Relaxed structures: Ti3IrCo2

Films of Ti3IrCo2 with (10-10) faces were cut to different thicknesses. Each has the bulk's composition, and bare surfaces. Indices refer to the conventional cell of the ordered crystal (P-3m1). On the cubic axes of the simpler crystal in which Co and Ir aren't told apart, (10-10) is of the type {211}. The in-plane lattice was held at the bulk's, and all atoms relaxed.

The (10-10) surface of Ti3IrCo2 (P-3m1), 3.7 Å film, spin-polarized, relaxed in PBEsol:
12
Lattice="4.241 0 0 0 10.3824 0 0 0 15.4484" pbc="T T F"
Ti 0 9.532 6.549
Ti 0 4.242 6.568
Ir 0 6.807 6.674
Co 0 1.558 6.886
Co 2.121 0 7.724
Co 2.121 5.191 7.724
Ti 2.121 7.823 7.658
Ti 2.121 2.559 7.79
Co 0 8.825 8.562
Ir 0 3.575 8.775
Ti 0 0.85 8.899
Ti 0 6.14 8.88

The (10-10) surface of Ti3IrCo2 (P-3m1), 3.7 Å film, spin-polarized, relaxed in r2SCAN (doubtful):
12
Lattice="4.2867 0 0 0 10.521 0 0 0 15.4484" pbc="T T F"
Ti 0 4.312 6.533
Ti 0 9.64 6.518
Ir 0 6.902 6.715
Co 0 1.526 6.837
Co 2.143 0 7.724
Co 2.143 5.261 7.724
Ti 2.143 7.917 7.694
Ti 2.143 2.604 7.755
Co 0 8.995 8.612
Ir 0 3.619 8.733
Ti 0 0.881 8.93
Ti 0 6.209 8.915

The (10-10) surface of Ti3IrCo2 (P-3m1), 7.3 Å film, spin-polarized, relaxed in PBEsol:
24
Lattice="4.241 0 0 0 10.3824 0 0 0 19.1209" pbc="T T F"
Ti 0 4.289 6.576
Ir 0 6.941 6.646
Ti 0 9.583 6.615
Co 0 1.725 6.888
Ti 2.121 2.454 7.62
Ti 2.121 7.756 7.583
Co 2.121 4.943 7.809
Co 2.121 10.238 7.819
Ti 0 6.076 8.892
Co 0 8.715 8.948
Ti 0 0.837 8.989
Ir 0 3.45 9.015
Ir 2.121 6.932 10.106
Ti 2.121 9.545 10.132
Co 2.121 1.667 10.173
Ti 2.121 4.306 10.229
Co 0 0.145 11.302
Co 0 5.439 11.312
Ti 0 2.627 11.537
Ti 0 7.928 11.501
Co 2.121 8.657 12.233
Ti 2.121 0.799 12.506
Ir 2.121 3.441 12.475
Ti 2.121 6.094 12.545

The (10-10) surface of Ti3IrCo2 (P-3m1), 7.3 Å film, spin-polarized, relaxed in r2SCAN (doubtful):
24
Lattice="4.2867 0 0 0 10.521 0 0 0 19.1209" pbc="T T F"
Ti 0 4.405 6.501
Ti 0 9.682 6.597
Ir 0 7.054 6.678
Co 0 1.814 6.754
Ti 2.143 2.553 7.571
Ti 2.143 7.887 7.602
Co 2.143 5.131 7.763
Co 2.143 10.459 7.795
Ti 0 6.173 8.93
Ti 0 0.872 8.955
Ir 0 3.515 8.968
Co 0 8.832 8.969
Co 2.143 1.689 10.152
Ti 2.143 4.348 10.191
Ir 2.143 7.006 10.153
Ti 2.143 9.649 10.166
Co 0 0.062 11.326
Co 0 5.39 11.358
Ti 0 2.634 11.519
Ti 0 7.968 11.55
Ir 2.143 3.467 12.443
Co 2.143 8.707 12.367
Ti 2.143 0.839 12.524
Ti 2.143 6.116 12.62

The (10-10) surface of Ti3IrCo2 (P-3m1), 11.0 Å film, spin-polarized, relaxed in PBEsol:
36
Lattice="4.241 0 0 0 10.3824 0 0 0 22.7934" pbc="T T F"
Ti 0 4.287 6.565
Ti 0 9.581 6.624
Ir 0 6.942 6.653
Co 0 1.714 6.876
Ti 2.121 2.443 7.602
Ti 2.121 7.774 7.604
Co 2.121 4.947 7.835
Co 2.121 10.237 7.873
Ti 0 6.077 8.874
Ti 0 0.838 8.974
Ir 0 3.462 8.988
Co 0 8.75 8.958
Ir 2.121 6.947 10.146
Co 2.121 1.76 10.165
Ti 2.121 4.318 10.163
Ti 2.121 9.57 10.165
Co 0 0 11.397
Ti 0 2.53 11.424
Co 0 5.191 11.397
Ti 0 7.853 11.369
Ti 2.121 0.812 12.628
Ir 2.121 3.436 12.647
Ti 2.121 6.065 12.631
Co 2.121 8.623 12.629
Co 0 1.632 13.836
Ir 0 6.92 13.806
Ti 0 9.545 13.819
Ti 0 4.306 13.92
Co 2.121 0.145 14.921
Co 2.121 5.436 14.959
Ti 2.121 2.608 15.19
Ti 2.121 7.939 15.191
Co 0 8.669 15.917
Ir 0 3.44 16.14
Ti 0 0.801 16.17
Ti 0 6.095 16.228

The (10-10) surface of Ti3IrCo2 (P-3m1), 11.0 Å film, spin-polarized, relaxed in r2SCAN (doubtful):
36
Lattice="4.2867 0 0 0 10.521 0 0 0 22.7934" pbc="T T F"
Ti 0 4.407 6.483
Ti 0 9.686 6.566
Co 0 1.819 6.73
Ir 0 7.06 6.656
Ti 2.143 2.556 7.548
Ti 2.143 7.905 7.573
Co 2.143 5.135 7.757
Co 2.143 10.461 7.784
Ti 0 0.871 8.914
Ir 0 3.525 8.949
Ti 0 6.173 8.889
Co 0 8.861 8.945
Ti 2.143 4.379 10.143
Ti 2.143 9.693 10.143
Co 2.143 1.768 10.15
Ir 2.143 7.027 10.16
Co 0 0 11.397
Ti 0 2.572 11.401
Co 0 5.261 11.397
Ti 0 7.949 11.392
Ir 2.143 3.494 12.634
Co 2.143 8.753 12.643
Ti 2.143 0.828 12.65
Ti 2.143 6.142 12.65
Co 0 1.66 13.849
Ir 0 6.996 13.845
Ti 0 4.348 13.904
Ti 0 9.65 13.879
Co 2.143 0.06 15.009
Co 2.143 5.386 15.036
Ti 2.143 2.616 15.22
Ti 2.143 7.965 15.246
Ir 0 3.461 16.138
Co 0 8.702 16.063
Ti 0 0.835 16.228
Ti 0 6.114 16.31
